Relaxed structures: CrFe4B2Si

Hydrostatic pressure was applied to CrFe4B2Si. The atoms and the lattice relaxed at each pressure.

CrFe4B2Si (I4/mcm), at 2.5 GPa, spin-polarized, relaxed in PBEsol (GPAW):
{"group": "I4/mcm", "cell": {"a": 5.503, "c": 9.981}, "sites": [["B", "8h", 0.1211, 0.3789, 0], ["Cr", "4c", 0, 0, 0], ["Fe", "16l", 0.1666, 0.3334, 0.3643], ["Si", "4a", 0, 0, 0.25]]}

CrFe4B2Si (I4/mcm), at 5 GPa, spin-polarized, relaxed in PBEsol (GPAW):
{"group": "I4/mcm", "cell": {"a": 5.491, "c": 9.918}, "sites": [["B", "8h", 0.1216, 0.3784, 0], ["Cr", "4c", 0, 0, 0], ["Fe", "16l", 0.1661, 0.3339, 0.3641], ["Si", "4a", 0, 0, 0.25]]}

CrFe4B2Si (I4/mcm), at 10 GPa, spin-polarized, relaxed in PBEsol (GPAW):
{"group": "I4/mcm", "cell": {"a": 5.467, "c": 9.804}, "sites": [["B", "8h", 0.1225, 0.3775, 0], ["Cr", "4c", 0, 0, 0], ["Fe", "16l", 0.1652, 0.3348, 0.3639], ["Si", "4a", 0, 0, 0.25]]}
